Relaxed structures: U4ReOsAl6

A uniaxial stress strained U4ReOsAl6 along [0001]. Positive strain is tensile. The atoms and the rest of the lattice relaxed, so that the only stress is the imposed one.

U4ReOsAl6 (P-3m1), spin-polarized, relaxed in LDA:
{"group": "P-3m1", "cell": {"a": 5.151, "c": 8.945}, "sites": [["Al", "6i", 0.1664, 0.3329, 0.7513], ["Os", "1a", 0, 0, 0], ["Re", "1b", 0, 0, 0.5], ["U", "2d", "1/3", "2/3", 0.0441], ["U", "2d", "1/3", "2/3", 0.4561]]}

U4ReOsAl6 (P-3m1), +1.5% uniaxial strain along [0001], spin-polarized, relaxed in PBEsol:
{"group": "P-3m1", "cell": {"a": 5.192, "c": 9.116}, "sites": [["Al", "6i", 0.1662, 0.3325, 0.7512], ["Os", "1a", 0, 0, 0], ["Re", "1b", 0, 0, 0.5], ["U", "2d", "1/3", "2/3", 0.0439], ["U", "2d", "1/3", "2/3", 0.4561]]}

U4ReOsAl6 (P-3m1), +1.5% uniaxial strain along [0001], spin-polarized, relaxed in LDA:
{"group": "P-3m1", "cell": {"a": 5.128, "c": 9.08}, "sites": [["Al", "6i", 0.1665, 0.3331, 0.7512], ["Os", "1a", 0, 0, 0], ["Re", "1b", 0, 0, 0.5], ["U", "2d", "1/3", "2/3", 0.0422], ["U", "2d", "1/3", "2/3", 0.4578]]}

U4ReOsAl6 (P-3m1), +1.5% uniaxial strain along [0001], spin-polarized, relaxed in r2SCAN (doubtful):
{"group": "P-3m1", "cell": {"a": 5.382, "c": 9.065}, "sites": [["Al", "6i", 0.1629, 0.3257, 0.751], ["Os", "1a", 0, 0, 0], ["Re", "1b", 0, 0, 0.5], ["U", "2d", "1/3", "2/3", 0.0462], ["U", "2d", "1/3", "2/3", 0.4528]]}

U4ReOsAl6 (P-3m1), +3% uniaxial strain along [0001], spin-polarized, relaxed in PBEsol:
{"group": "P-3m1", "cell": {"a": 5.171, "c": 9.251}, "sites": [["Al", "6i", 0.1664, 0.3327, 0.7512], ["Os", "1a", 0, 0, 0], ["Re", "1b", 0, 0, 0.5], ["U", "2d", "1/3", "2/3", 0.0422], ["U", "2d", "1/3", "2/3", 0.4575]]}

U4ReOsAl6 (P-3m1), +3% uniaxial strain along [0001], spin-polarized, relaxed in LDA:
{"group": "P-3m1", "cell": {"a": 5.108, "c": 9.214}, "sites": [["Al", "6i", 0.1667, 0.3333, 0.751], ["Os", "1a", 0, 0, 0], ["Re", "1b", 0, 0, 0.5], ["U", "2d", "1/3", "2/3", 0.0404], ["U", "2d", "1/3", "2/3", 0.4591]]}

U4ReOsAl6 (P-3m1), +3% uniaxial strain along [0001], spin-polarized, relaxed in r2SCAN (doubtful):
{"group": "P-3m1", "cell": {"a": 5.359, "c": 9.199}, "sites": [["Al", "6i", 0.1631, 0.3262, 0.751], ["Os", "1a", 0, 0, 0], ["Re", "1b", 0, 0, 0.5], ["U", "2d", "1/3", "2/3", 0.0452], ["U", "2d", "1/3", "2/3", 0.4536]]}

U4ReOsAl6 (P-3m1), +4.5% uniaxial strain along [0001], spin-polarized, relaxed in PBEsol:
{"group": "P-3m1", "cell": {"a": 5.152, "c": 9.386}, "sites": [["Al", "6i", 0.1665, 0.333, 0.7511], ["Os", "1a", 0, 0, 0], ["Re", "1b", 0, 0, 0.5], ["U", "2d", "1/3", "2/3", 0.0407], ["U", "2d", "1/3", "2/3", 0.4588]]}

U4ReOsAl6 (P-3m1), +4.5% uniaxial strain along [0001], spin-polarized, relaxed in LDA:
{"group": "P-3m1", "cell": {"a": 5.09, "c": 9.348}, "sites": [["Al", "6i", 0.1668, 0.3336, 0.7509], ["Os", "1a", 0, 0, 0], ["Re", "1b", 0, 0, 0.5], ["U", "2d", "1/3", "2/3", 0.039], ["U", "2d", "1/3", "2/3", 0.4604]]}

U4ReOsAl6 (P-3m1), +4.5% uniaxial strain along [0001], spin-polarized, relaxed in r2SCAN (doubtful):
{"group": "P-3m1", "cell": {"a": 5.336, "c": 9.333}, "sites": [["Al", "6i", 0.1635, 0.3269, 0.751], ["Os", "1a", 0, 0, 0], ["Re", "1b", 0, 0, 0.5], ["U", "2d", "1/3", "2/3", 0.0443], ["U", "2d", "1/3", "2/3", 0.4543]]}

U4ReOsAl6 (P-3m1), +4.5% uniaxial strain along [0001], other dimensions held, spin-polarized, relaxed in PBEsol:
{"group": "P-3m1", "cell": {"a": 5.215, "c": 9.386}, "sites": [["Al", "6i", 0.1661, 0.3322, 0.7512], ["Os", "1a", 0, 0, 0], ["Re", "1b", 0, 0, 0.5], ["U", "2d", "1/3", "2/3", 0.0413], ["U", "2d", "1/3", "2/3", 0.4583]]}

U4ReOsAl6 (P-3m1), +4.5% uniaxial strain along [0001], other dimensions held, spin-polarized, relaxed in LDA:
{"group": "P-3m1", "cell": {"a": 5.151, "c": 9.348}, "sites": [["Al", "6i", 0.1665, 0.333, 0.7511], ["Os", "1a", 0, 0, 0], ["Re", "1b", 0, 0, 0.5], ["U", "2d", "1/3", "2/3", 0.0397], ["U", "2d", "1/3", "2/3", 0.4598]]}

U4ReOsAl6 (P-3m1), +4.5% uniaxial strain along [0001], other dimensions held, spin-polarized, relaxed in r2SCAN (doubtful):
{"group": "P-3m1", "cell": {"a": 5.406, "c": 9.333}, "sites": [["Al", "6i", 0.1627, 0.3254, 0.7509], ["Os", "1a", 0, 0, 0], ["Re", "1b", 0, 0, 0.5], ["U", "2d", "1/3", "2/3", 0.0447], ["U", "2d", "1/3", "2/3", 0.4539]]}
